Relaxed structures: CsAsH

Films of CsAsH with (010) faces were cut to different thicknesses. Each has the bulk's composition, and bare surfaces. Indices refer to the conventional cell of the ordered crystal (C2/m). The in-plane lattice was held at the bulk's, and all atoms relaxed.

CsAsH (C2/m), relaxed in HSE06:
{"group": "C2/m", "cell": {"a": 12.372, "b": 5.678, "c": 5.217, "beta": 90.74}, "sites": [["As", "4i", 0.0731, 0.5, 0.1659], ["Cs", "4i", 0.128, 0, 0.7202], ["H", "4i", 0.1603, 0.5, 0.9575]]}

The (010) surface of CsAsH (C2/m), 5.6 Å film, relaxed in HSE06:
12
Lattice="5.2087 0.1782 0 -0.2531 12.385 0 0 0 15.8168" pbc="T T F"
Cs 2.909 3.136 5.948
Cs 2.047 9.427 5.948
As 0.242 5.046 7.348
As 4.714 7.517 7.348
H 0.608 1.764 7.433
H 4.348 10.799 7.433
H 4.475 4.606 8.384
H 0.481 7.957 8.384
As 4.84 1.325 8.469
As 0.116 11.238 8.469
Cs 2.174 3.234 9.869
Cs 2.782 9.329 9.869

The (010) surface of CsAsH (C2/m), 5.6 Å film, relaxed in PBEsol:
12
Lattice="4.9416 0.0002 0 -0.6399 11.7972 0 0 0 15.8168" pbc="T T F"
Cs 2.626 2.692 5.94
Cs 1.676 9.106 5.94
As 0.172 4.8 7.277
As 4.13 6.997 7.277
H 0.438 1.848 7.522
H 3.864 9.95 7.522
H 4.184 4.051 8.295
H 0.118 7.746 8.295
As 4.45 1.098 8.54
As -0.148 10.699 8.54
Cs 1.995 3.207 9.877
Cs 2.306 8.591 9.877

The (010) surface of CsAsH (C2/m), 5.6 Å film, relaxed in r2SCAN:
12
Lattice="5.1376 0.0882 0 -0.4552 12.1417 0 0 0 15.8168" pbc="T T F"
Cs 2.792 2.893 5.941
Cs 1.891 9.337 5.941
As 0.211 4.951 7.276
As 4.471 7.279 7.276
H 0.509 1.805 7.523
H 4.173 10.425 7.523
H 4.401 4.354 8.294
H 0.282 7.875 8.294
As 4.698 1.208 8.541
As -0.016 11.021 8.541
Cs 2.118 3.266 9.876
Cs 2.564 8.963 9.876

The (010) surface of CsAsH (C2/m), 8.5 Å film, relaxed in HSE06:
18
Lattice="5.2087 0.1782 0 -0.2531 12.385 0 0 0 18.6336" pbc="T T F"
As 4.429 1.123 6.429
As 0.526 11.44 6.429
H 0.362 1.976 6.631
H 4.593 10.587 6.631
Cs 3.418 4.244 6.681
Cs 1.537 8.32 6.681
Cs 1.39 1.414 9.317
H 4.915 4.36 9.317
As 0.753 5.312 9.317
As 4.203 7.251 9.317
H 0.041 8.203 9.317
Cs 3.566 11.149 9.317
H 0.362 1.976 12.002
Cs 3.418 4.244 11.952
Cs 1.537 8.32 11.952
H 4.593 10.587 12.002
As 4.429 1.123 12.205
As 0.526 11.44 12.205

The (010) surface of CsAsH (C2/m), 8.5 Å film, relaxed in PBEsol:
18
Lattice="4.9416 0.0002 0 -0.6399 11.7972 0 0 0 18.6336" pbc="T T F"
As 4.134 0.916 6.445
As 0.168 10.881 6.445
H 0.303 1.989 6.724
Cs 3.044 3.956 6.676
Cs 1.258 7.842 6.676
H 3.999 9.809 6.724
Cs 1.337 1.351 9.317
H 4.434 3.879 9.317
As 0.56 5.019 9.317
As 3.742 6.778 9.317
H -0.133 7.919 9.317
Cs 2.965 10.447 9.317
H 0.303 1.989 11.91
H 3.999 9.809 11.91
Cs 3.044 3.956 11.958
Cs 1.258 7.842 11.958
As 4.134 0.916 12.189
As 0.168 10.881 12.189

The (010) surface of CsAsH (C2/m), 8.5 Å film, relaxed in r2SCAN:
18
Lattice="5.1376 0.0882 0 -0.4552 12.1417 0 0 0 18.6336" pbc="T T F"
As 4.35 1.027 6.417
As 0.333 11.203 6.417
H 0.335 1.982 6.649
H 4.347 10.248 6.649
Cs 3.237 4.118 6.653
Cs 1.445 8.112 6.653
Cs 1.39 1.405 9.317
H 4.706 4.149 9.317
As 0.635 5.172 9.317
As 4.047 7.058 9.317
H -0.023 8.08 9.317
Cs 3.292 10.825 9.317
H 0.335 1.982 11.985
Cs 3.237 4.118 11.981
Cs 1.445 8.112 11.981
H 4.347 10.248 11.985
As 4.35 1.027 12.217
As 0.333 11.203 12.217

The (010) surface of CsAsH (C2/m), 11.3 Å film, relaxed in HSE06:
24
Lattice="5.2087 0.1782 0 -0.2531 12.385 0 0 0 21.4505" pbc="T T F"
Cs 3.391 4.193 6.374
Cs 1.565 8.37 6.374
As 4.377 1.078 6.944
As 0.578 11.485 6.944
H 0.26 1.985 7.093
H 4.696 10.578 7.093
As 0.761 5.323 8.758
As 4.195 7.24 8.758
H 4.942 4.364 8.905
H 0.014 8.199 8.905
Cs 1.405 1.55 9.738
Cs 3.551 11.013 9.738
Cs 3.677 4.821 11.712
Cs 1.278 7.742 11.712
H 0.141 2.007 12.545
H 4.815 10.557 12.545
As 4.321 1.047 12.692
As 0.634 11.516 12.692
H 4.822 4.386 14.357
H 0.133 8.177 14.357
As 0.705 5.293 14.507
As 4.251 7.271 14.507
Cs 1.691 2.178 15.076
Cs 3.265 10.385 15.076

The (010) surface of CsAsH (C2/m), 11.3 Å film, relaxed in PBEsol:
24
Lattice="4.9416 0.0002 0 -0.6399 11.7972 0 0 0 21.4505" pbc="T T F"
Cs 3.013 3.899 6.385
Cs 1.288 7.898 6.385
As 4.092 0.878 6.908
As 0.21 10.919 6.908
H 0.226 1.998 7.101
H 4.076 9.8 7.101
As 0.562 5.027 8.842
As 3.74 6.771 8.842
H 4.443 3.884 8.93
H -0.141 7.913 8.93
Cs 1.336 1.474 9.704
Cs 2.965 10.324 9.704
Cs 3.285 4.425 11.747
Cs 1.017 7.372 11.747
H 0.179 2.014 12.521
H 4.123 9.783 12.521
As 4.06 0.872 12.608
As 0.242 10.925 12.608
H 4.396 3.901 14.349
H -0.094 7.896 14.349
As 0.53 5.021 14.543
As 3.772 6.777 14.543
Cs 1.608 1.999 15.066
Cs 2.693 9.798 15.066

The (010) surface of CsAsH (C2/m), 11.3 Å film, relaxed in r2SCAN:
24
Lattice="5.1376 0.0882 0 -0.4552 12.1417 0 0 0 21.4505" pbc="T T F"
Cs 3.206 4.068 6.358
Cs 1.476 8.161 6.358
As 4.311 0.992 6.877
As 0.371 11.238 6.877
H 0.264 1.988 7.024
H 4.418 10.242 7.024
As 0.643 5.183 8.809
As 4.04 7.047 8.809
H 4.727 4.153 8.922
H -0.045 8.076 8.922
Cs 1.403 1.533 9.693
Cs 3.279 10.697 9.693
Cs 3.507 4.626 11.758
Cs 1.176 7.603 11.758
H 0.183 2.006 12.529
H 4.5 10.224 12.529
As 4.267 0.976 12.642
As 0.415 11.253 12.642
H 4.645 4.171 14.427
H 0.037 8.059 14.427
As 0.599 5.167 14.574
As 4.083 7.063 14.574
Cs 1.704 2.091 15.093
Cs 2.979 10.139 15.093

The (010) surface of CsAsH (C2/m), 14.1 Å film, relaxed in HSE06:
30
Lattice="5.2087 0.1782 0 -0.2531 12.385 0 0 0 24.2673" pbc="T T F"
As 4.415 1.112 6.497
As 0.541 11.451 6.497
Cs 3.448 4.269 6.608
Cs 1.508 8.294 6.608
H 0.342 1.977 6.652
H 4.614 10.586 6.652
As 0.757 5.317 9.167
As 4.199 7.246 9.167
Cs 1.429 1.527 9.32
H 4.916 4.372 9.273
H 0.04 8.191 9.273
Cs 3.527 11.036 9.32
As 4.334 1.063 12.134
H 0.202 1.989 12.134
Cs 3.699 4.723 12.134
Cs 1.257 7.84 12.134
H 4.754 10.574 12.134
As 0.622 11.5 12.134
Cs 1.429 1.527 14.948
Cs 3.527 11.036 14.948
H 4.916 4.372 14.994
H 0.04 8.191 14.994
As 0.757 5.317 15.1
As 4.199 7.246 15.1
H 0.342 1.977 17.616
H 4.614 10.586 17.616
Cs 3.448 4.269 17.659
Cs 1.508 8.294 17.659
As 4.415 1.112 17.771
As 0.541 11.451 17.771

The (010) surface of CsAsH (C2/m), 14.1 Å film, relaxed in PBEsol:
30
Lattice="4.9416 0.0002 0 -0.6399 11.7972 0 0 0 24.2673" pbc="T T F"
As 4.122 0.907 6.521
As 0.179 10.89 6.521
Cs 3.071 3.974 6.624
Cs 1.231 7.823 6.624
H 0.3 1.987 6.714
H 4.002 9.811 6.714
As 0.561 5.024 9.216
As 3.741 6.773 9.216
Cs 1.362 1.453 9.343
H 4.428 3.895 9.284
H -0.126 7.903 9.284
Cs 2.94 10.345 9.343
As 4.065 0.878 12.134
H 0.218 1.988 12.134
Cs 3.278 4.34 12.134
Cs 1.024 7.457 12.134
H 4.083 9.809 12.134
As 0.236 10.92 12.134
Cs 1.362 1.453 14.924
Cs 2.94 10.345 14.924
H 4.428 3.895 14.983
H -0.126 7.903 14.983
As 0.561 5.024 15.051
As 3.741 6.773 15.051
H 0.3 1.987 17.553
Cs 3.071 3.974 17.644
Cs 1.231 7.823 17.644
H 4.002 9.811 17.553
As 4.122 0.907 17.746
As 0.179 10.89 17.746

The (010) surface of CsAsH (C2/m), 14.1 Å film, relaxed in r2SCAN:
30
Lattice="5.1376 0.0882 0 -0.4552 12.1417 0 0 0 24.2673" pbc="T T F"
As 4.339 1.018 6.472
As 0.344 11.211 6.472
H 0.323 1.983 6.647
Cs 3.268 4.142 6.568
Cs 1.415 8.088 6.568
H 4.359 10.247 6.647
As 0.64 5.178 9.171
As 4.042 7.052 9.171
Cs 1.431 1.512 9.312
H 4.709 4.161 9.257
H -0.026 8.069 9.257
Cs 3.252 10.718 9.312
As 4.274 0.985 12.134
H 0.224 1.988 12.134
Cs 3.507 4.544 12.134
Cs 1.175 7.686 12.134
H 4.458 10.242 12.134
As 0.408 11.245 12.134
Cs 1.431 1.512 14.956
H 4.709 4.161 15.01
H -0.026 8.069 15.01
Cs 3.252 10.718 14.956
As 0.64 5.178 15.096
As 4.042 7.052 15.096
H 0.323 1.983 17.62
H 4.359 10.247 17.62
Cs 3.268 4.142 17.699
Cs 1.415 8.088 17.699
As 4.339 1.018 17.796
As 0.344 11.211 17.796
